Relaxed structures: Hf2TiCN2

One point defect at a time was put into Hf2TiCN2: C vacancy; N vacancy; Hf vacancy. The perfect cell has 24 atoms. Its lattice was held, and the atoms relaxed.

Hf2TiCN2 (P-3m1), relaxed in PBE (VASP):
{"group": "P-3m1", "cell": {"a": 3.185, "c": 7.725}, "sites": [["C", "1b", 0, 0, 0.5], ["Hf", "2d", "1/3", "2/3", 0.6724], ["N", "2d", "1/3", "2/3", 0.155], ["Ti", "1a", 0, 0, 0]]}

A neutral C vacancy in Hf2TiCN2 (P-3m1), 24-atom cell, relaxed in PBE (VASP):
{"group": "P-3m1", "cell": {"a": 6.371, "c": 7.725}, "sites": [["C", "3f", 0, 0.5, 0.5], ["Hf", "2d", "1/3", "2/3", 0.6697], ["Hf", "6i", 0.1698, 0.3395, 0.3227], ["N", "2d", "1/3", "2/3", 0.1589], ["N", "6i", 0.1669, 0.3338, 0.8455], ["Ti", "1a", 0, 0, 0], ["Ti", "3e", 0, 0.5, 0]]}

A neutral N vacancy in Hf2TiCN2 (P-3m1), 24-atom cell, relaxed in PBE (VASP):
{"group": "P3m1", "cell": {"a": 6.371, "c": 7.725}, "sites": [["C", "1c", "2/3", "1/3", 0.4966], ["C", "3d", 0.1661, 0.3323, 0.5001], ["Hf", "1a", 0, 0, 0.6728], ["Hf", "1b", "1/3", "2/3", 0.3271], ["Hf", "3d", 0.0001, 0.5, 0.6721], ["Hf", "3d", 0.3391, 0.1695, 0.3305], ["N", "1b", "1/3", "2/3", 0.8445], ["N", "3d", 0.3302, 0.1651, 0.8473], ["N", "3d", 0.5001, 0.0002, 0.156], ["Ti", "1c", "2/3", "1/3", 0.003], ["Ti", "3d", 0.1758, 0.3515, 0.9944]]}

A neutral Hf vacancy in Hf2TiCN2 (P-3m1), 24-atom cell, relaxed in PBE (VASP):
{"group": "P3m1", "cell": {"a": 6.371, "c": 7.725}, "sites": [["C", "1c", "2/3", "1/3", 0.5014], ["C", "3d", 0.1711, 0.3421, 0.494], ["Hf", "1b", "1/3", "2/3", 0.3217], ["Hf", "3d", 0.0028, 0.5014, 0.6707], ["Hf", "3d", 0.3278, 0.1639, 0.3372], ["N", "1a", 0, 0, 0.1538], ["N", "1b", "1/3", "2/3", 0.8411], ["N", "3d", 0.3473, 0.1736, 0.856], ["N", "3d", 0.5008, 0.0015, 0.1545], ["Ti", "1c", "2/3", "1/3", 0.0064], ["Ti", "3d", 0.1586, 0.3172, 0.9885]]}
